Relaxed structures: PtAuAg2

A uniaxial stress strained PtAuAg2 along [0001]. Positive strain is tensile. The atoms and the rest of the lattice relaxed, so that the only stress is the imposed one.

PtAuAg2 (R-3m), relaxed in PBEsol (Quantum ESPRESSO):
{"group": "R-3m", "cell": {"a": 2.813, "c": 28.277}, "sites": [["Ag", "6c", 0, 0, 0.2515], ["Au", "3b", 0, 0, 0.5], ["Pt", "3a", 0, 0, 0]]}

PtAuAg2 (R-3m), -2.4% uniaxial strain along [0001], relaxed in r2SCAN (VASP):
{"group": "R-3m", "cell": {"a": 2.864, "c": 27.949}, "sites": [["Ag", "6c", 0, 0, 0.2513], ["Au", "3b", 0, 0, 0.5], ["Pt", "3a", 0, 0, 0]]}

PtAuAg2 (R-3m), -2.4% uniaxial strain along [0001], relaxed in PBEsol (Quantum ESPRESSO):
{"group": "R-3m", "cell": {"a": 2.835, "c": 27.598}, "sites": [["Ag", "6c", 0, 0, 0.2511], ["Au", "3b", 0, 0, 0.5], ["Pt", "3a", 0, 0, 0]]}

PtAuAg2 (R-3m), -1.2% uniaxial strain along [0001], relaxed in r2SCAN (VASP):
{"group": "R-3m", "cell": {"a": 2.852, "c": 28.293}, "sites": [["Ag", "6c", 0, 0, 0.2515], ["Au", "3b", 0, 0, 0.5], ["Pt", "3a", 0, 0, 0]]}

PtAuAg2 (R-3m), -1.2% uniaxial strain along [0001], relaxed in PBEsol (Quantum ESPRESSO):
{"group": "R-3m", "cell": {"a": 2.824, "c": 27.937}, "sites": [["Ag", "6c", 0, 0, 0.2513], ["Au", "3b", 0, 0, 0.5], ["Pt", "3a", 0, 0, 0]]}

PtAuAg2 (R-3m), +1.2% uniaxial strain along [0001], relaxed in r2SCAN (VASP):
{"group": "R-3m", "cell": {"a": 2.831, "c": 28.98}, "sites": [["Ag", "6c", 0, 0, 0.2519], ["Au", "3b", 0, 0, 0.5], ["Pt", "3a", 0, 0, 0]]}

PtAuAg2 (R-3m), +1.2% uniaxial strain along [0001], relaxed in PBEsol (Quantum ESPRESSO):
{"group": "R-3m", "cell": {"a": 2.804, "c": 28.615}, "sites": [["Ag", "6c", 0, 0, 0.2516], ["Au", "3b", 0, 0, 0.5], ["Pt", "3a", 0, 0, 0]]}

PtAuAg2 (R-3m), +2.4% uniaxial strain along [0001], relaxed in r2SCAN (VASP):
{"group": "R-3m", "cell": {"a": 2.823, "c": 29.324}, "sites": [["Ag", "6c", 0, 0, 0.2521], ["Au", "3b", 0, 0, 0.5], ["Pt", "3a", 0, 0, 0]]}

PtAuAg2 (R-3m), +2.4% uniaxial strain along [0001], relaxed in PBEsol (Quantum ESPRESSO):
{"group": "R-3m", "cell": {"a": 2.796, "c": 28.955}, "sites": [["Ag", "6c", 0, 0, 0.2518], ["Au", "3b", 0, 0, 0.5], ["Pt", "3a", 0, 0, 0]]}

PtAuAg2 (R-3m), +2.4% uniaxial strain along [0001], other dimensions held, relaxed in r2SCAN (VASP):
{"group": "R-3m", "cell": {"a": 2.841, "c": 29.324}, "sites": [["Ag", "6c", 0, 0, 0.2522], ["Au", "3b", 0, 0, 0.5], ["Pt", "3a", 0, 0, 0]]}

PtAuAg2 (R-3m), +2.4% uniaxial strain along [0001], other dimensions held, relaxed in PBEsol (Quantum ESPRESSO):
{"group": "R-3m", "cell": {"a": 2.813, "c": 28.955}, "sites": [["Ag", "6c", 0, 0, 0.2519], ["Au", "3b", 0, 0, 0.5], ["Pt", "3a", 0, 0, 0]]}
